Relaxed structures: Ga3AlAs3Sb

In Ga3AlAs3Sb, every Sb atom was replaced by P or Bi. Each began in the structure of Ga3AlAs3Sb, and the atoms and the lattice relaxed within its symmetry.

Ga3AlAs3Sb (Pm), relaxed in PBEsol (Quantum ESPRESSO):
{"group": "Pm", "cell": {"a": 7.081, "b": 4.091, "c": 7.089, "beta": 109.4}, "sites": [["Al", "1a", 0.0062, 0, 0.017], ["As", "1a", 0.3754, 0, 0.1252], ["As", "1b", 0.3747, 0.5, 0.6238], ["As", "1b", 0.8738, 0.5, 0.1239], ["Ga", "1a", 0.4874, 0, 0.4946], ["Ga", "1b", 0.0088, 0.5, 0.4893], ["Ga", "1b", 0.4982, 0.5, 0.9996], ["Sb", "1a", 0.8756, 0, 0.6267]]}

Ga3AlAs3P (Pm), relaxed in PBEsol (Quantum ESPRESSO):
{"group": "Pm", "cell": {"a": 6.865, "b": 3.97, "c": 6.867, "beta": 109.39}, "sites": [["Al", "1a", 0.9963, 0, 0.9922], ["As", "1a", 0.3742, 0, 0.1253], ["As", "1b", 0.3752, 0.5, 0.6252], ["As", "1b", 0.8759, 0.5, 0.1255], ["Ga", "1a", 0.5073, 0, 0.5026], ["Ga", "1b", 0.5008, 0.5, 0.0007], ["Ga", "1b", 0.9955, 0.5, 0.5044], ["P", "1a", 0.8749, 0, 0.6242]]}
